Relaxed structures from a DFT study of interstitial Co in SnO (P4/nmm)

They can include metastable forms and reference structures, such as a clean host or a free molecule. Learned potentials proposed many of the starting structures, and made any amorphous part.

A periodic cell (CoO24Sn24, charge +3), relaxed in r2SCAN+rVV10:
49
Lattice="7.5891 -3.7946 4.7668 3.7946 7.5891 -4.7668 -3.7946 7.5891 4.7668" pbc="T T T"
Sn 6.605 6.377 -1.206
Sn 2.86 6.581 -1.157
Sn 2.826 10.471 -1.146
Sn 2.835 2.771 -1.031
O 6.651 4.628 -0.051
O 4.811 2.736 0.02
O 0.852 2.842 0.021
O 2.873 4.665 0.022
O 10.343 4.795 -0.033
O 4.811 6.536 -0.029
O 0.964 6.577 -0.043
O 8.407 6.616 -0.045
O 2.922 8.511 -0.044
O 0.988 10.418 0.037
O 0.865 14.315 0.077
O 2.803 0.985 0.365
Sn 4.808 8.532 1.006
Sn 0.669 0.992 1.159
Sn 4.993 0.954 1.188
Sn 4.754 4.683 1.152
Sn 8.495 4.703 1.157
Sn 0.91 4.752 1.152
Sn 1.001 8.501 1.152
Sn 0.95 12.334 1.15
Co 2.824 0.969 2.383
Sn 6.571 -0.905 3.607
Sn 6.624 2.844 3.618
Sn 2.815 3.128 3.602
Sn 6.697 6.596 3.592
Sn 2.904 6.693 3.598
Sn 2.912 10.333 3.581
Sn 6.639 10.414 3.579
Sn -0.982 6.751 3.741
O 2.79 0.98 4.372
O 4.653 2.921 4.715
O 0.963 2.958 4.731
O 4.821 6.627 4.749
O 6.725 8.513 4.718
O 6.559 0.969 4.795
O 6.684 4.687 4.774
O -0.974 4.821 4.764
O 2.83 4.851 4.779
O 0.965 6.749 4.794
O 2.956 8.506 4.831
O 4.792 10.381 4.778
Sn 4.61 0.962 5.795
Sn 0.924 4.806 5.923
Sn 4.794 4.773 5.934
Sn 4.887 8.501 5.946

A periodic cell (CoO24Sn24, charge +3, atomic moments summing to 1.9 μB), relaxed in r2SCAN+rVV10:
49
Lattice="7.5891 -3.7946 4.7668 3.7946 7.5891 -4.7668 -3.7946 7.5891 4.7668" pbc="T T T"
Sn 2.833 2.88 -1.219
Sn 2.898 6.619 -1.13
Sn 2.906 10.434 -1.143
Sn 6.646 6.345 -1.038
O 4.732 2.823 -0.051
O 0.905 2.877 -0.057
O 2.854 4.724 0.001
O 0.97 6.639 -0.025
O 2.959 8.511 -0.003
O 1.016 10.41 -0.001
O 6.672 4.605 0.088
O 4.795 6.534 0.074
O 8.499 6.554 0.069
Sn 0.93 0.967 1.003
Sn 4.745 0.964 1.033
Sn 0.935 4.748 1.121
Sn 1.017 8.529 1.135
Sn 4.818 8.532 1.139
Sn 0.996 12.337 1.124
Sn 4.697 4.66 1.195
Sn 8.617 4.674 1.219
Co 2.821 0.953 2.656
Sn -0.956 6.638 3.538
Sn 6.573 -0.917 3.61
Sn 6.615 2.867 3.646
Sn 6.687 6.626 3.625
Sn 2.888 6.7 3.629
Sn 2.893 10.376 3.623
Sn 6.651 10.396 3.588
Sn 2.849 3.143 3.737
O -0.97 8.565 4.594
O 2.855 0.955 4.712
O -0.934 4.769 4.729
O -2.842 6.651 4.729
O 0.923 6.689 4.722
O 6.669 -2.847 4.754
O 6.586 0.972 4.777
O 0.984 2.941 4.843
O 4.7 2.946 4.834
O 6.684 4.745 4.797
O 4.787 6.685 4.778
O 2.856 8.541 4.83
O 6.722 8.52 4.759
O 4.796 10.394 4.774
O 2.855 4.883 4.86
Sn 4.704 0.963 5.911
Sn 4.835 8.541 5.943
Sn 0.892 4.832 5.955
Sn 4.83 4.821 5.985

A periodic cell (CoO24Sn24, charge +3, atomic moments summing to 3.6 μB), relaxed in r2SCAN+rVV10:
49
Lattice="7.5891 -3.7946 4.7668 3.7946 7.5891 -4.7668 -3.7946 7.5891 4.7668" pbc="T T T"
Sn 2.851 2.896 -1.333
Sn 2.84 6.702 -1.181
Sn 6.64 6.677 -1.139
Sn 2.851 10.449 -1.149
O 2.855 4.804 -0.118
O 1.027 2.864 -0.023
O 4.646 2.87 0.03
O 6.61 4.754 -0.009
O 0.941 6.685 -0.032
O 4.733 6.694 -0.013
O 2.846 8.57 0.002
O 0.938 10.449 -0.037
O 4.753 10.437 0.038
O 2.854 12.327 0.007
O 0.919 14.224 -0.025
O 6.652 8.546 0.1
Sn 0.795 0.841 1.11
Sn 0.981 4.792 1.104
Sn 4.724 4.805 1.108
Sn 8.505 4.755 1.132
Sn 0.95 8.564 1.123
Sn 0.942 12.322 1.113
Sn 4.913 0.826 1.15
Sn 4.709 8.526 1.188
Co 2.867 2.394 1.411
Sn 6.637 -0.914 3.627
Sn 6.627 2.863 3.623
Sn -0.939 6.645 3.62
Sn 2.878 6.596 3.585
Sn 6.627 6.63 3.602
Sn 6.593 10.409 3.563
Sn 2.814 10.457 3.621
Sn 2.864 2.828 3.852
O 6.624 -2.838 4.726
O 6.633 8.536 4.726
O -0.936 8.559 4.717
O 2.861 8.552 4.746
O 4.72 10.461 4.735
O 4.739 -0.938 4.773
O 6.669 0.954 4.782
O 4.752 2.843 4.836
O 2.864 4.717 4.795
O 6.636 4.752 4.761
O 0.983 6.624 4.787
O 4.731 6.648 4.763
Sn 4.782 4.782 5.947
Sn 4.777 8.561 5.886
Sn 4.793 0.919 5.979
Sn 0.925 4.743 5.955

A periodic cell (CoO24Sn24, charge +1), relaxed in r2SCAN+rVV10:
49
Lattice="7.5891 -3.7946 4.7668 3.7946 7.5891 -4.7668 -3.7946 7.5891 4.7668" pbc="T T T"
Sn 2.853 2.795 -1.167
Sn 2.845 6.651 -1.119
Sn 2.826 10.437 -1.096
Sn 6.587 6.858 -0.965
O 0.889 2.792 -0.098
O 4.844 2.821 -0.066
O 6.619 4.868 -0.089
O 8.468 2.881 0.033
O 2.873 4.677 -0.03
O 10.306 4.794 -0.009
O 0.965 6.589 0.011
O 2.785 8.542 0.016
O 0.92 10.46 0.045
O 4.682 6.682 0.1
O 8.5 6.743 0.085
O 4.671 10.421 0.101
O 6.591 8.569 0.515
Sn 4.981 0.932 1.003
Sn 0.694 0.973 1.051
Sn 4.742 4.704 1.14
Sn 0.984 4.684 1.153
Sn 8.424 4.786 1.169
Sn 0.926 8.515 1.172
Sn 0.921 12.388 1.161
Sn 4.603 8.545 1.339
Co 2.842 0.969 2.073
Sn 2.894 6.524 3.535
Sn 2.878 10.513 3.528
Sn 6.54 -0.872 3.599
Sn 6.635 2.792 3.645
Sn 6.64 6.612 3.63
Sn -0.962 6.672 3.626
Sn 6.548 10.425 3.589
Sn 2.807 2.659 3.815
O 2.855 4.617 4.724
O 1.036 6.632 4.699
O -2.948 6.715 4.715
O 2.922 8.506 4.656
O 6.599 8.555 4.744
O 6.671 0.928 4.81
O 4.76 2.773 4.828
O 6.648 4.69 4.766
O -0.975 4.807 4.778
O 4.738 6.573 4.775
O -0.898 8.53 4.776
Sn 4.737 4.701 5.921
Sn 0.938 4.781 5.927
Sn 4.753 8.518 5.898
Sn 4.815 0.966 6.094

A periodic cell (CoO24Sn24, charge +1, atomic moments summing to 1.9 μB), relaxed in r2SCAN+rVV10:
49
Lattice="7.5891 -3.7946 4.7668 3.7946 7.5891 -4.7668 -3.7946 7.5891 4.7668" pbc="T T T"
Sn 2.86 2.776 -1.174
Sn 2.84 6.626 -1.131
Sn 2.836 10.455 -1.119
Sn 6.606 6.844 -0.95
O 0.89 2.772 -0.101
O 4.893 2.829 -0.099
O 10.267 4.781 -0.114
O 6.646 4.884 -0.089
O 8.479 2.878 0.015
O 2.878 4.639 -0.029
O 2.8 8.542 -0.035
O 0.952 10.479 0.042
O 1.001 6.584 0.051
O 4.686 6.659 0.077
O 4.673 10.436 0.1
O 6.593 8.565 0.467
Sn 5.092 0.935 0.993
Sn 0.593 0.957 1.063
Sn 0.993 4.661 1.143
Sn 4.757 4.684 1.118
Sn 8.453 4.777 1.141
Sn 0.931 12.403 1.128
Sn 0.974 8.527 1.176
Sn 4.593 8.538 1.304
Co 2.846 0.998 2.01
Sn 2.921 6.505 3.502
Sn 6.547 10.406 3.54
Sn 2.911 10.516 3.488
Sn 6.564 -0.86 3.557
Sn 6.662 6.596 3.632
Sn -0.939 6.691 3.61
Sn 6.674 2.815 3.657
Sn 2.816 2.691 3.85
O 2.981 8.497 4.546
O 2.857 4.611 4.739
O 1.082 6.632 4.682
O -2.957 6.716 4.679
O 6.601 8.538 4.732
O 4.726 -0.827 4.833
O 6.695 0.939 4.801
O 4.778 2.786 4.826
O 6.688 4.706 4.807
O -0.958 4.842 4.769
O 4.749 6.545 4.756
O -0.855 8.53 4.781
Sn 4.76 4.713 5.939
Sn 0.942 4.804 5.916
Sn 4.759 8.515 5.862
Sn 4.846 0.969 6.082

A periodic cell (CoO24Sn24, charge -1), relaxed in r2SCAN+rVV10:
49
Lattice="7.5891 -3.7946 4.7668 3.7946 7.5891 -4.7668 -3.7946 7.5891 4.7668" pbc="T T T"
Sn 2.85 2.991 -1.436
Sn 2.898 6.68 -1.118
Sn 2.927 10.379 -1.118
Sn 6.604 6.785 -0.814
O 0.967 2.882 -0.254
O 4.731 2.931 -0.22
O 2.861 4.754 -0.059
O 8.498 2.892 -0.012
O 0.936 6.631 -0.018
O 0.949 10.449 -0.009
O 6.638 4.804 0.055
O 2.825 8.525 0.058
O 4.679 6.646 0.23
O 8.582 6.62 0.193
O 4.706 10.404 0.227
O 6.634 8.506 0.689
Sn 1.145 0.958 0.809
Sn 4.616 0.978 0.811
Sn 0.998 4.67 1.09
Sn 0.929 8.533 1.144
Sn 0.995 12.416 1.079
Sn 4.687 4.65 1.177
Sn 8.578 4.71 1.229
Sn 4.608 8.531 1.428
Co 2.881 0.922 2.374
Sn -0.883 6.522 3.354
Sn 2.872 6.572 3.54
Sn 2.858 10.54 3.537
Sn 6.535 -0.925 3.584
Sn 6.631 6.644 3.648
Sn 6.6 10.445 3.564
Sn 6.57 2.802 3.669
Sn 2.84 2.645 3.957
O -0.908 8.559 4.077
O -2.797 6.608 4.512
O 0.968 6.588 4.584
O -0.905 4.725 4.7
O 2.78 8.571 4.666
O 6.701 -2.873 4.788
O 6.649 0.904 4.79
O 2.865 4.666 4.767
O 6.605 4.755 4.795
O 4.698 6.66 4.786
O 6.608 8.583 4.758
O 4.785 2.801 5.004
Sn 0.909 4.827 5.936
Sn 4.668 8.578 5.883
Sn 4.725 4.773 5.978
Sn 4.883 0.891 6.168

A periodic cell (CoO24Sn24, atomic moments summing to 1.1 μB), relaxed in r2SCAN+rVV10:
49
Lattice="7.5891 -3.7946 4.7668 3.7946 7.5891 -4.7668 -3.7946 7.5891 4.7668" pbc="T T T"
Sn 2.844 2.783 -1.162
Sn 2.83 6.628 -1.119
Sn 2.826 10.449 -1.105
Sn 6.593 6.851 -0.952
O 0.881 2.798 -0.099
O 4.858 2.846 -0.093
O 10.275 4.775 -0.081
O 6.638 4.865 -0.073
O 8.465 2.874 0.028
O 2.859 4.66 -0.007
O 2.782 8.538 -0.012
O 0.927 10.467 0.049
O 0.973 6.596 0.05
O 4.672 6.665 0.095
O 4.662 10.423 0.11
O 6.589 8.564 0.545
Sn 5.012 0.941 1.011
Sn 0.649 0.964 1.069
Sn 4.744 4.691 1.141
Sn 0.974 4.666 1.162
Sn 8.449 4.784 1.155
Sn 0.947 8.526 1.184
Sn 0.921 12.402 1.154
Sn 4.59 8.537 1.33
Co 2.837 0.974 2.11
Sn 2.892 6.515 3.523
Sn 2.883 10.517 3.509
Sn 6.549 -0.873 3.577
Sn 6.641 6.606 3.644
Sn -0.952 6.691 3.624
Sn 6.543 10.417 3.567
Sn 6.648 2.812 3.66
Sn 2.806 2.668 3.836
O 2.941 8.505 4.581
O 2.851 4.622 4.745
O 1.053 6.619 4.688
O -2.959 6.694 4.687
O 6.581 8.542 4.748
O 6.672 0.94 4.8
O 4.77 2.785 4.846
O 6.658 4.711 4.81
O -0.974 4.824 4.781
O 4.729 6.562 4.773
O -0.888 8.536 4.767
O 4.722 -0.842 4.859
Sn 4.731 4.707 5.944
Sn 0.93 4.794 5.929
Sn 4.729 8.517 5.882
Sn 4.826 0.966 6.103

A periodic cell (CoO24Sn24, charge +2, atomic moments summing to 1 μB), relaxed in r2SCAN+rVV10:
49
Lattice="7.5891 -3.7946 4.7668 3.7946 7.5891 -4.7668 -3.7946 7.5891 4.7668" pbc="T T T"
Sn 2.854 2.784 -1.16
Sn 2.843 6.642 -1.117
Sn 2.818 10.451 -1.093
Sn 6.58 6.841 -0.93
O 0.875 2.777 -0.098
O 4.865 2.805 -0.057
O 10.266 4.801 -0.059
O 6.617 4.875 -0.071
O 2.917 0.934 0.035
O 8.467 2.88 0.033
O 2.877 4.651 -0.029
O 0.973 6.576 0.022
O 2.79 8.546 0.001
O 4.676 6.67 0.112
O 4.659 10.442 0.113
O 0.927 10.469 0.054
O 6.582 8.574 0.47
Sn 5.059 0.923 1.004
Sn 0.607 0.974 1.064
Sn 0.982 4.677 1.14
Sn 4.738 4.689 1.143
Sn 8.426 4.774 1.169
Sn 0.941 8.515 1.172
Sn 0.91 12.39 1.152
Sn 4.587 8.547 1.328
Co 2.837 0.992 2.013
Sn 2.907 6.508 3.529
Sn 2.889 10.513 3.523
Sn 6.528 -0.863 3.588
Sn 6.648 6.601 3.631
Sn -0.971 6.675 3.637
Sn 6.533 10.414 3.571
Sn 6.643 2.8 3.654
Sn 2.801 2.695 3.86
O 2.961 8.492 4.607
O 1.046 6.638 4.702
O -2.97 6.733 4.72
O 6.601 8.549 4.737
O 6.671 0.929 4.813
O 4.759 2.78 4.836
O 2.849 4.618 4.755
O 6.668 4.687 4.777
O -0.978 4.829 4.788
O 4.745 6.553 4.767
O 4.695 -0.831 4.853
Sn 4.759 4.712 5.935
Sn 0.929 4.798 5.935
Sn 4.763 8.511 5.883
Sn 4.824 0.971 6.091

A periodic cell (CoO24Sn24, charge +2, atomic moments summing to 2.8 μB), relaxed in r2SCAN+rVV10:
49
Lattice="7.5891 -3.7946 4.7668 3.7946 7.5891 -4.7668 -3.7946 7.5891 4.7668" pbc="T T T"
Sn 2.82 2.882 -1.231
Sn 2.898 10.43 -1.157
Sn 2.891 6.604 -1.143
Sn 6.637 6.34 -1.049
O 4.73 2.82 -0.07
O 0.878 2.883 -0.075
O 2.836 4.714 0.006
O 0.959 6.637 -0.045
O 2.945 8.498 -0.022
O 1.01 10.394 -0.024
O 6.669 4.594 0.089
O 4.784 6.522 0.069
O 8.496 6.55 0.068
Sn 0.899 0.967 0.983
Sn 4.739 0.965 1.019
Sn 0.913 4.749 1.113
Sn 1.007 8.523 1.119
Sn 4.799 8.525 1.127
Sn 0.975 12.327 1.107
Sn 4.687 4.655 1.198
Sn 8.603 4.665 1.21
Co 2.8 0.952 2.619
Sn -0.973 6.64 3.526
Sn 6.551 -0.912 3.597
Sn 6.594 2.868 3.638
Sn 6.671 6.609 3.605
Sn 2.87 6.688 3.616
Sn 2.883 10.377 3.605
Sn 6.637 10.39 3.563
Sn 2.832 3.147 3.728
O -0.996 8.571 4.588
O 6.645 -2.851 4.728
O 2.833 0.95 4.701
O -0.953 4.77 4.713
O -2.864 6.646 4.713
O 0.908 6.695 4.706
O 6.699 8.503 4.731
O 6.553 0.98 4.765
O 0.962 2.932 4.841
O 4.686 2.955 4.832
O 6.668 4.742 4.8
O 4.772 6.673 4.759
O 2.846 8.535 4.813
O 4.791 10.382 4.756
O 2.826 4.889 4.868
Sn 4.678 0.959 5.906
Sn 4.824 8.532 5.926
Sn 0.87 4.828 5.952
Sn 4.808 4.82 5.988

A periodic cell (CoO24Sn24, charge +1, atomic moments summing to 1.9 μB), relaxed in r2SCAN+rVV10:
49
Lattice="7.5891 -3.7946 4.7668 3.7946 7.5891 -4.7668 -3.7946 7.5891 4.7668" pbc="T T T"
Sn 2.872 6.704 -1.157
Sn 2.878 10.425 -1.158
Sn 6.668 6.644 -1.148
Sn 2.821 3.151 -1.034
O 0.913 6.719 -0.062
O 0.941 10.437 -0.054
O 6.656 4.772 0.044
O 4.771 6.692 0.002
O 2.844 8.564 0.038
O 0.954 2.968 0.083
O 4.682 2.976 0.071
O 2.821 4.901 0.106
O 2.855 12.243 0.095
O 0.982 14.159 0.09
Sn 0.962 8.578 1.036
Sn 0.991 0.976 1.149
Sn 8.575 4.76 1.148
Sn 4.668 0.995 1.153
Sn 4.793 4.845 1.228
Sn 0.867 4.865 1.196
Sn 4.806 8.562 1.171
Sn 0.887 12.278 1.213
Co -0.988 8.575 2.585
Sn 6.602 2.881 3.548
Sn 6.667 -0.91 3.631
Sn 2.83 2.844 3.577
Sn 2.749 6.711 3.602
Sn 6.613 6.702 3.556
Sn 6.673 10.435 3.639
Sn 2.796 10.486 3.644
Sn -0.968 6.41 3.728
O 6.582 4.802 4.624
O 2.886 0.958 4.745
O 6.617 1.017 4.747
O 4.708 2.894 4.734
O 2.83 4.781 4.749
O 4.67 6.704 4.699
O -0.971 8.578 4.721
O 4.744 10.451 4.742
O 6.714 -2.837 4.767
O 4.784 -0.941 4.776
O 0.986 2.839 4.774
O 0.894 6.601 4.842
O 6.625 8.535 4.793
O 2.749 8.592 4.78
Sn 4.667 4.801 5.779
Sn 4.749 0.989 5.904
Sn 4.7 8.568 5.902
Sn 0.99 4.712 5.991

A periodic cell (CoO24Sn24, atomic moments summing to 1 μB), relaxed in r2SCAN+rVV10:
49
Lattice="7.5891 -3.7946 4.7668 3.7946 7.5891 -4.7668 -3.7946 7.5891 4.7668" pbc="T T T"
Sn 2.855 2.928 -1.364
Sn 2.88 6.665 -1.118
Sn 2.899 10.401 -1.115
Sn 6.613 6.729 -0.832
O 0.943 2.861 -0.216
O 4.757 2.897 -0.173
O 2.852 4.73 -0.052
O 8.508 2.876 -0.008
O 0.944 6.629 -0.008
O 2.834 8.532 0.045
O 0.953 10.451 -0.003
O 6.639 4.788 0.052
O 4.692 6.64 0.183
O 8.57 6.634 0.154
O 4.715 10.42 0.188
O 6.634 8.515 0.564
Sn 0.987 0.956 0.827
Sn 4.744 0.961 0.841
Sn 0.981 4.681 1.098
Sn 0.942 8.536 1.148
Sn 0.975 12.397 1.093
Sn 4.689 4.661 1.173
Sn 8.57 4.716 1.209
Sn 4.637 8.53 1.379
Co 2.857 0.939 2.347
Sn -0.909 6.571 3.416
Sn 2.888 6.564 3.541
Sn 2.872 10.524 3.537
Sn 6.542 -0.9 3.573
Sn 6.645 6.634 3.635
Sn 6.588 10.413 3.557
Sn 6.599 2.821 3.658
Sn 2.842 2.734 3.942
O -0.912 8.547 4.297
O -2.835 6.623 4.559
O 0.985 6.602 4.612
O 2.834 8.556 4.641
O 6.641 -2.862 4.723
O -0.924 4.754 4.713
O 6.64 0.925 4.783
O 2.866 4.692 4.795
O 6.629 4.752 4.786
O 4.719 6.641 4.774
O 6.611 8.562 4.756
O 4.78 2.815 4.95
Sn 0.904 4.822 5.934
Sn 4.704 8.555 5.887
Sn 4.757 4.769 5.966
Sn 4.848 0.917 6.126

A periodic cell (CoO50Sn50, charge +1, atomic moments summing to 1.9 μB), relaxed in r2SCAN+rVV10:
101
Lattice="0 -11.3837 4.7668 -7.5891 3.7946 9.5336 -11.3837 3.7946 -4.7668" pbc="T T T"
Sn -8.556 -0.951 -1.184
Sn -12.32 -0.908 -1.152
Sn -12.344 2.858 -1.123
Sn -8.546 3.028 -0.941
O -10.537 -4.805 -0.092
O -8.563 -2.939 -0.064
O -8.54 1.059 -0.083
O -12.33 -2.819 -0.034
O -4.778 -2.825 -0.015
O -10.387 -0.952 0.019
O -6.72 -0.965 0.01
O -2.905 -0.96 -0.046
O -12.303 0.962 0.031
O -4.805 0.96 -0.028
O -14.252 2.814 -0.002
O -10.46 2.9 0.07
Sn -6.337 -6.622 1.036
Sn -10.8 -6.639 1.061
Sn -10.434 -2.9 1.11
Sn -6.676 -2.905 1.11
Sn -2.867 -2.821 1.142
Sn -6.679 0.948 1.142
Sn -2.946 0.946 1.118
Sn -14.237 0.946 1.174
Sn -10.423 0.952 1.161
Sn -14.279 4.725 1.165
Co -8.565 -6.596 2.028
Sn -1.034 -8.477 3.529
Sn -4.781 -8.476 3.627
Sn -4.764 -4.736 3.642
Sn -12.339 -0.95 3.621
Sn -8.547 -0.97 3.596
Sn -4.774 -0.98 3.622
Sn -12.353 2.826 3.627
Sn -16.132 2.875 3.626
Sn -8.542 2.851 3.62
Sn -12.344 -4.774 3.654
Sn -8.563 -4.9 3.861
O -1.109 -10.434 4.639
O -2.838 -4.711 4.75
O -8.562 -2.946 4.728
O -8.538 0.95 4.738
O -12.333 4.735 4.747
O -16.132 4.84 4.743
O -18.112 6.714 4.679
O -6.629 -8.46 4.85
O -2.885 -8.508 4.759
O -12.393 -6.661 4.804
O -4.721 -6.602 4.798
O -14.246 -4.752 4.781
O -12.331 -2.854 4.763
O -4.78 -2.858 4.806
O -10.417 -0.959 4.763
O -6.687 -0.976 4.778
O -14.233 -0.95 4.767
O -12.346 0.941 4.788
O -4.767 0.916 4.761
O -16.14 0.962 4.768
O -10.444 2.836 4.76
O -6.638 2.84 4.771
O -14.259 2.875 4.796
O -10.484 -4.802 4.872
O -6.644 -4.784 4.858
O -8.554 -6.634 5.239
Sn -2.829 -6.614 5.915
Sn -14.239 -2.846 5.919
Sn -10.458 -2.841 5.931
Sn -14.249 0.95 5.923
Sn -10.426 0.948 5.907
Sn -6.663 0.944 5.915
Sn -18.029 4.822 5.901
Sn -14.227 4.802 5.895
Sn -6.661 -2.848 5.952
Sn -10.553 -6.664 6.097
Sn -6.547 -6.625 6.1
Sn -12.269 -4.786 8.311
Sn -16.145 -1.02 8.349
Sn -12.278 -0.866 8.285
Sn -8.618 2.798 8.285
Sn -4.751 -8.543 8.389
Sn -8.522 -4.755 8.395
Sn -16.131 -4.676 8.362
Sn -4.747 -4.736 8.392
Sn -8.513 -0.908 8.367
Sn -12.395 2.844 8.359
O -12.21 -2.819 9.397
O -14.153 -0.981 9.43
O -4.75 -6.641 9.537
O -14.139 -4.698 9.463
O -10.416 -4.746 9.542
O -16.087 -2.846 9.544
O -8.524 -2.817 9.507
O -10.42 -0.888 9.5
O -8.54 0.985 9.53
O -8.541 -6.65 9.55
O -6.645 -4.739 9.554
O -6.629 -0.895 9.561
Sn -10.379 -2.807 10.646
Sn -10.445 -6.647 10.68
Sn -6.645 -6.647 10.693
Sn -6.632 -2.826 10.682

A periodic cell (CoO50Sn50, charge +1, atomic moments summing to 1.9 μB), relaxed in r2SCAN+rVV10:
101
Lattice="0 -11.3837 4.7668 -7.5891 3.7946 9.5336 -11.3837 3.7946 -4.7668" pbc="T T T"
Sn -12.34 -0.957 -1.22
Sn -8.501 -0.964 -1.19
Sn -12.342 2.866 -1.207
Sn -8.51 2.886 -1.182
O -10.418 -0.924 -0.07
O -12.348 0.957 -0.138
O -14.27 2.848 -0.068
O -10.421 2.841 -0.054
O -10.444 -4.708 0.008
O -12.339 -2.804 -0.004
O -8.54 -2.823 -0.009
O -4.748 -2.835 -0.013
O -6.632 -0.928 -0.002
O -2.846 -0.939 0.006
O -8.533 0.958 -0.014
O -4.736 0.968 0.013
Sn -14.307 0.958 1.003
Sn -10.378 0.953 1.014
Sn -10.439 -2.811 1.136
Sn -2.853 -2.841 1.141
Sn -14.263 4.711 1.149
Sn -10.449 -6.621 1.15
Sn -6.672 -6.613 1.16
Sn -6.643 -2.83 1.15
Sn -6.625 0.964 1.159
Sn -2.84 0.967 1.155
Co -12.344 0.958 2.536
Sn -4.738 -8.529 3.614
Sn -0.948 -8.51 3.615
Sn -12.347 -4.805 3.641
Sn -4.791 -4.767 3.58
Sn -8.551 -4.742 3.622
Sn -8.604 -0.955 3.636
Sn -4.809 -0.908 3.58
Sn -16.09 2.868 3.632
Sn -8.584 2.862 3.646
Sn -12.349 -1.198 3.719
Sn -12.334 3.111 3.724
O -2.88 -4.725 4.703
O -4.773 -2.829 4.743
O -12.343 0.958 4.719
O -0.954 -10.41 4.758
O -6.638 -8.535 4.765
O -2.84 -8.508 4.775
O -12.343 -6.667 4.786
O -8.533 -6.643 4.77
O -4.752 -6.632 4.763
O -14.262 -4.783 4.78
O -10.434 -4.776 4.789
O -6.652 -4.738 4.773
O -8.556 -2.857 4.792
O -14.209 -1.025 4.838
O -10.491 -1.024 4.837
O -6.695 -0.943 4.753
O -8.629 0.948 4.779
O -4.785 0.94 4.778
O -16.052 0.962 4.77
O -6.685 2.831 4.773
O -14.199 2.937 4.832
O -10.472 2.936 4.84
O -16.141 4.766 4.786
O -18.043 6.652 4.776
O -12.35 -2.948 4.86
O -12.334 4.86 4.867
Sn -10.432 -6.667 5.918
Sn -6.641 -6.637 5.926
Sn -2.851 -6.611 5.906
Sn -6.667 -2.839 5.924
Sn -6.691 0.945 5.923
Sn -14.183 0.959 5.914
Sn -10.502 0.954 5.919
Sn -18.04 4.747 5.914
Sn -14.298 -2.914 5.985
Sn -10.406 -2.906 5.993
Sn -14.287 4.819 5.986
Sn -4.776 -8.551 8.39
Sn -16.15 -4.73 8.39
Sn -12.337 -4.67 8.416
Sn -8.515 -4.711 8.399
Sn -4.712 -4.745 8.406
Sn -16.136 -0.933 8.379
Sn -12.34 -0.942 8.387
Sn -8.532 -0.95 8.385
Sn -12.325 2.868 8.379
Sn -8.544 2.857 8.384
O -4.765 -6.664 9.545
O -8.526 -6.605 9.546
O -14.262 -4.707 9.543
O -10.412 -4.699 9.543
O -6.605 -4.716 9.544
O -16.155 -2.822 9.528
O -14.243 -0.933 9.536
O -10.439 -0.945 9.529
O -6.612 -0.948 9.518
O -8.54 0.944 9.525
O -12.344 -2.827 9.572
O -8.515 -2.825 9.561
Sn -6.646 -6.635 10.695
Sn -10.421 -2.818 10.706
Sn -6.607 -2.826 10.692
Sn -10.381 -6.557 10.751

A periodic cell (CoO24Sn24, charge +1, atomic moments summing to 2 μB), relaxed in r2SCAN+rVV10:
49
Lattice="7.5891 -3.7946 4.7668 3.7946 7.5891 -4.7668 -3.7946 7.5891 4.7668" pbc="T T T"
Sn 6.581 6.618 -1.217
Sn 2.774 6.68 -1.159
Sn 2.866 10.471 -1.151
Sn 2.842 2.845 -1.145
O 4.686 6.682 -0.057
O 0.967 2.784 -0.002
O 4.703 2.897 0.038
O 8.453 2.892 0.023
O 2.79 4.774 -0.027
O 6.586 4.79 0.007
O 0.877 6.68 0.03
O 2.805 8.592 0.006
O 0.937 10.536 -0.029
O 10.403 4.705 0.052
Sn 0.971 0.912 1.142
Sn 0.922 4.734 1.134
Sn 4.691 4.809 1.147
Sn 4.749 8.544 1.12
Sn 0.911 8.607 1.13
Sn 0.957 12.39 1.14
Sn 4.767 1.005 1.204
Sn 8.48 4.775 1.185
Sn 6.687 -1.025 3.575
Sn 2.892 2.838 3.599
Sn 6.622 2.868 3.614
Sn 2.828 6.7 3.569
Sn 6.659 6.752 3.574
Sn 2.757 10.482 3.614
Sn -0.753 6.635 3.704
Sn 6.46 10.451 3.692
O 4.752 -1.001 4.693
O 2.876 0.892 4.723
O 6.65 0.878 4.691
O 1.009 2.835 4.743
O 2.896 4.776 4.7
O 6.61 4.854 4.691
O -2.813 6.641 4.712
O 4.71 6.731 4.729
O 2.804 8.591 4.748
O 4.773 2.837 4.785
O -0.866 4.754 4.816
O 1.016 6.635 4.829
O -0.873 8.517 4.788
O 6.569 8.612 4.82
Sn 4.764 0.778 5.8
Sn 4.756 4.928 5.811
Sn 1.032 4.702 5.94
Sn 4.675 8.58 5.957
Co 4.756 2.849 7.141
